Computed properties of Sc4PdNi3 (R-3m)

The starting structure is a calculated one from the Alexandria database (agm005945409).

How was it computed?
r2SCAN: meta-GGA DFT (VASP), gave the structure
HSE06: hybrid DFT (VASP), at the r2SCAN geometry
PBEsol: plane-wave DFT (VASP), relaxed for itself
MACE-MPA-0: machine-learned potential, relaxed for itself

Computing times, on virtual CPUs of a shared Intel Xeon server
Method | k-points | One run
r2SCAN (VASP) | 10×10×10 | 3.7 min on 8 CPUs
PBEsol (VASP) | 10×10×10 | 3 min on 2 CPUs
SCAN (VASP) | 10×10×10 | 5.2 min on 8 CPUs
HSE06 (VASP) | 8×8×8 | 63 min on 16 CPUs
MACE-MPA-0 | n/a | under 1 s on 1 CPU
One run is the wall time to compute the 8-atom cell from scratch, at fixed geometry with those k-points, plus any analysis of its bands, orbitals and charges, which differs between methods. HSE06 (VASP) takes its exact exchange from every second k-point along each axis.

The properties listed below are for a state with no moment on Ni. HSE06 tends to make a metal's bands too wide and its moments too large, so a GGA is often nearer to measurement. The density of states is a broadened average over interpolated bands, and can be 20% or more from the value at the Fermi level itself. The k-mesh alone can make changes of about 3% in the density of states, so its trend here is hardly resolved.

Where are the atoms?
Trigonal, R-3m (No. 166, hexagonal axes), with a = 4.513 Å, c = 22.114 Å
Sc 6c (0, 0, 0.1219), 6c (0, 0, 0.3722)
Ni 3a (0, 0, 0), 6c (0, 0, 0.2501)
Pd 3b (0, 0, 1/2)

What does the calculation predict?
Property | r2SCAN | HSE06 | PBEsol | MACE-MPA-0
Formation energy (eV/atom) | −0.588 | n/a | −0.588 | −0.595
Volume per atom (Å³) | 16.25 | n/a | 15.83 | 16.53
Bulk modulus (GPa) | n/a | n/a | n/a | 107
Density of states at E_F (states/eV per atom) | 0.66 | 0.49 | 0.68 | n/a

It has no band gap in r2SCAN, and the states at the Fermi level are mainly Ni d and Sc d. It has none in HSE06 either. r2SCAN in the program GPAW has no result, as it didn't converge within the allowed steps. PBEsol in the program GPAW has no result, as it didn't converge within the allowed steps.

What is known of its stability?
At 0 K, MACE-MPA-0 finds no imaginary vibration in a supercell of 64 atoms.